Relaxed structures: Ga2SeS

One point defect at a time was put into Ga2SeS: Se-on-S antisite; S-on-Se antisite; F interstitial. The perfect cell has 32 atoms. Its lattice was held, and the atoms relaxed.

A neutral Se-on-S antisite in Ga2SeS (P-6m2), 32-atom cell, relaxed in PBE+D3(BJ) (GPAW):
{"group": "P3m1", "cell": {"a": 7.393, "c": 15.673}, "sites": [["Ga", "1b", "1/3", "2/3", 0.0794], ["Ga", "1b", "1/3", "2/3", 0.9235], ["Ga", "1c", "2/3", "1/3", 0.4204], ["Ga", "1c", "2/3", "1/3", 0.5772], ["Ga", "3d", 0.1672, 0.3343, 0.4203], ["Ga", "3d", 0.1687, 0.3374, 0.5769], ["Ga", "3d", 0.3335, 0.1668, 0.0786], ["Ga", "3d", 0.3337, 0.1669, 0.9224], ["S", "1a", 0, 0, 0.3537], ["S", "3d", 0.0002, 0.5001, 0.6446], ["S", "3d", 0.5002, 0.0004, 0.3527], ["Se", "1a", 0, 0, 0.6539], ["Se", "1c", "2/3", "1/3", 0.1566], ["Se", "1c", "2/3", "1/3", 0.844], ["Se", "3d", 0.1664, 0.3328, 0.1567], ["Se", "3d", 0.1672, 0.3343, 0.8449]]}

A neutral S-on-Se antisite in Ga2SeS (P-6m2), 32-atom cell, relaxed in PBE+D3(BJ) (GPAW):
{"group": "P3m1", "cell": {"a": 7.393, "c": 15.673}, "sites": [["Ga", "1a", 0, 0, 0.4221], ["Ga", "1a", 0, 0, 0.579], ["Ga", "1c", "2/3", "1/3", 0.0773], ["Ga", "1c", "2/3", "1/3", 0.9212], ["Ga", "3d", 0.1646, 0.3291, 0.9205], ["Ga", "3d", 0.1661, 0.3323, 0.077], ["Ga", "3d", 0.5001, 0.0003, 0.422], ["Ga", "3d", 0.5002, 0.0005, 0.5789], ["S", "1a", 0, 0, 0.8521], ["S", "1b", "1/3", "2/3", 0.3548], ["S", "1b", "1/3", "2/3", 0.6459], ["S", "3d", 0.3331, 0.1665, 0.6464], ["S", "3d", 0.3333, 0.1667, 0.3545], ["Se", "1a", 0, 0, 0.1558], ["Se", "3d", 0.0005, 0.5002, 0.1549], ["Se", "3d", 0.5001, 0.0003, 0.843]]}

A neutral F interstitial in Ga2SeS (P-6m2), 32-atom cell, spin-polarized, relaxed in PBE+D3(BJ) (GPAW):
{"group": "Amm2", "cell": {"a": 15.673, "b": 7.393, "c": 12.805}, "sites": [["F", "2b", 0.5, 0, 0.4999], ["Ga", "4c", 0.0781, 0, 0.6652], ["Ga", "4c", 0.0787, 0, 0.1665], ["Ga", "4c", 0.3747, 0, 0.5001], ["Ga", "4c", 0.4217, 0, 0.001], ["Ga", "8f", 0.0781, 0.248, 0.4172], ["Ga", "8f", 0.4218, 0.2487, 0.2497], ["S", "4c", 0.1427, 0, 0.8332], ["S", "4c", 0.1467, 0, 0.3331], ["S", "8f", 0.1467, 0.2498, 0.0833], ["Se", "4c", 0.3346, 0, 0.6786], ["Se", "4c", 0.3414, 0, 0.1668], ["Se", "8f", 0.3345, 0.2323, 0.9109]]}
